In2AlAs2Bi (Imm2)

This crystal was derived from In2AlAs2Sb (Imm2; itself made from InAs by substitution) by replacing Sb by Bi.

The geometry is from r2SCAN (our DFT code, 500 eV cutoff) under symmetry constraints. Values from PBEsol (our DFT code) follow a separate relaxation.

Computing times, on virtual CPUs of a shared AMD EPYC server
Method | k-points | One run
r2SCAN (our DFT code) | 6×6×6 | 96 s on 1 CPU
PBEsol (our DFT code) | 6×6×6 | 51 s on 1 CPU
r2SCAN+D4 (VASP) | 6×6×6 | not given
HSE06 (our DFT code) | 6×6×6 | 1.9 min on 4 CPUs
One run is the wall time to compute the 6-atom cell from scratch, at fixed geometry with those k-points, plus any analysis of its bands, orbitals and charges, which differs between methods.

For the thermal conductivity, force constants were fitted to randomly displaced supercells, with k-meshes of their own, for the phonons' Boltzmann equation with three-phonon, four-phonon and isotope scattering. The crystal is perfect, ordered and at its 0 K volume, and conduction and scattering by electrons are left out. With r2SCAN or PBEsol, half of about 90 measured crystals came within a fifth and nine in ten within a factor of 2, not counting the softest and most anharmonic, for which no value is given. Where a gap was too narrow for Born charges, long-range dipole forces are left out, which in tests changed a value by up to about 10%. A random alloy can conduct several times less than an ordered one, and tens of times less if its masses differ widely. A learned potential lacks long-range dipole forces, and is typically 10 to 25% from DFT.

data_In2AlAs2Bi
_symmetry_space_group_name_H-M 'Imm2'
_symmetry_Int_Tables_number 44
_cell_length_a 4.343
_cell_length_b 4.392
_cell_length_c 18.589
_cell_angle_alpha 90
_cell_angle_beta 90
_cell_angle_gamma 90
loop_
_atom_site_label
_atom_site_fract_x
_atom_site_fract_y
_atom_site_fract_z
Al1 0 0.5 0.0942
As1 0 0 0.6643
As2 0 0 0.3281
In1 0.5 0 0.2462
In2 0 0.5 0.4089
Bi1 0 0 0.0083

At 0 K, r2SCAN finds no imaginary vibration at the zone centre, though the machine-learned potential PET-OMat-S finds a vibration that is very soft or unstable.

Property | r2SCAN | PBEsol
Formation energy (eV/atom) | −0.269 | −0.102
Volume per atom (Å³) | 29.54 | 29.25
Mean lattice thermal conductivity at 300 K (W/(m K)) | 9.8 | 6.5
Bulk modulus (GPa) | n/a | 51

It has no band gap in r2SCAN. It has none in HSE06 either.